Relaxed structures: Y6FeBi2

In Y6FeBi2, every Y atom was replaced by La or Tb. Each began in the structure of Y6FeBi2, and the atoms and the lattice relaxed within its symmetry.

Y6FeBi2 (P-62m), spin-polarized, relaxed in AM05 (Quantum ESPRESSO):
{"group": "P-62m", "cell": {"a": 8.252, "c": 4.123}, "sites": [["Bi", "2d", "1/3", "2/3", 0.5], ["Fe", "1a", 0, 0, 0], ["Y", "3f", 0, 0.6048, 0], ["Y", "3g", 0, 0.232, 0.5]]}

Y6FeBi2 (P-62m), spin-polarized, relaxed in vdW-DF2 (VASP):
{"group": "P-62m", "cell": {"a": 8.519, "c": 4.267}, "sites": [["Bi", "2d", "1/3", "2/3", 0.5], ["Fe", "1a", 0, 0, 0], ["Y", "3f", 0, 0.6082, 0], ["Y", "3g", 0, 0.2305, 0.5]]}

Y6FeBi2 (P-62m), spin-polarized, relaxed in HSE06 (our DFT code):
{"group": "P-62m", "cell": {"a": 8.359, "c": 4.278}, "sites": [["Bi", "2d", "1/3", "2/3", 0.5], ["Fe", "1a", 0, 0, 0], ["Y", "3f", 0, 0.6023, 0], ["Y", "3g", 0, 0.2382, 0.5]]}

La6FeBi2 (P-62m), spin-polarized, relaxed in PBEsol (our DFT code):
{"group": "P-62m", "cell": {"a": 8.634, "c": 4.168}, "sites": [["Bi", "2d", "1/3", "2/3", 0.5], ["Fe", "1a", 0, 0, 0], ["La", "3f", 0, 0.594, 0], ["La", "3g", 0, 0.2277, 0.5]]}

La6FeBi2 (P-62m), spin-polarized, relaxed in AM05 (Quantum ESPRESSO):
{"group": "P-62m", "cell": {"a": 8.673, "c": 4.192}, "sites": [["Bi", "2d", "1/3", "2/3", 0.5], ["Fe", "1a", 0, 0, 0], ["La", "3f", 0, 0.5929, 0], ["La", "3g", 0, 0.2291, 0.5]]}

La6FeBi2 (P-62m), spin-polarized, relaxed in vdW-DF2 (VASP):
{"group": "P-62m", "cell": {"a": 9.081, "c": 4.437}, "sites": [["Bi", "2d", "1/3", "2/3", 0.5], ["Fe", "1a", 0, 0, 0], ["La", "3f", 0, 0.5939, 0], ["La", "3g", 0, 0.2296, 0.5]]}

La6FeBi2 (P-62m), spin-polarized, relaxed in r2SCAN (VASP) (doubtful):
{"group": "P-62m", "cell": {"a": 8.811, "c": 4.458}, "sites": [["Bi", "2d", "1/3", "2/3", 0.5], ["Fe", "1a", 0, 0, 0], ["La", "3f", 0, 0.5858, 0], ["La", "3g", 0, 0.2328, 0.5]]}

La6FeBi2 (P-62m), spin-polarized, relaxed in HSE06 (our DFT code) (doubtful):
{"group": "P-62m", "cell": {"a": 8.895, "c": 4.481}, "sites": [["Bi", "2d", "1/3", "2/3", 0.5], ["Fe", "1a", 0, 0, 0], ["La", "3f", 0, 0.5826, 0], ["La", "3g", 0, 0.2383, 0.5]]}

Tb6FeBi2 (P-62m), spin-polarized, relaxed in PBEsol (our DFT code) (doubtful):
{"group": "P-62m", "cell": {"a": 8.208, "c": 4.091}, "sites": [["Bi", "2d", "1/3", "2/3", 0.5], ["Fe", "1a", 0, 0, 0], ["Tb", "3f", 0, 0.6043, 0], ["Tb", "3g", 0, 0.2314, 0.5]]}

La6FeBi2 (P-62m), held on the lattice of Y6FeBi2, relaxed in PBEsol (our DFT code):
{"group": "P-62m", "cell": {"a": 8.237, "c": 4.116}, "sites": [["Bi", "2d", "1/3", "2/3", 0.5], ["Fe", "1a", 0, 0, 0], ["La", "3f", 0, 0.5962, 0], ["La", "3g", 0, 0.2267, 0.5]]}

La6FeBi2 (P-62m), held on the lattice of Y6FeBi2, relaxed in vdW-DF2 (VASP):
{"group": "P-62m", "cell": {"a": 8.519, "c": 4.267}, "sites": [["Bi", "2d", "1/3", "2/3", 0.5], ["Fe", "1a", 0, 0, 0], ["La", "3f", 0, 0.5967, 0], ["La", "3g", 0, 0.2307, 0.5]]}

La6FeBi2 (P-62m), held on the lattice of Y6FeBi2, relaxed in r2SCAN (VASP):
{"group": "P-62m", "cell": {"a": 8.368, "c": 4.218}, "sites": [["Bi", "2d", "1/3", "2/3", 0.5], ["Fe", "1a", 0, 0, 0], ["La", "3f", 0, 0.5931, 0], ["La", "3g", 0, 0.2218, 0.5]]}

La6FeBi2 (P-62m), held on the lattice of Y6FeBi2, relaxed in HSE06 (our DFT code):
{"group": "P-62m", "cell": {"a": 8.384, "c": 4.247}, "sites": [["Bi", "2d", "1/3", "2/3", 0.5], ["Fe", "1a", 0, 0, 0], ["La", "3f", 0, 0.5811, 0], ["La", "3g", 0, 0.2203, 0.5]]}
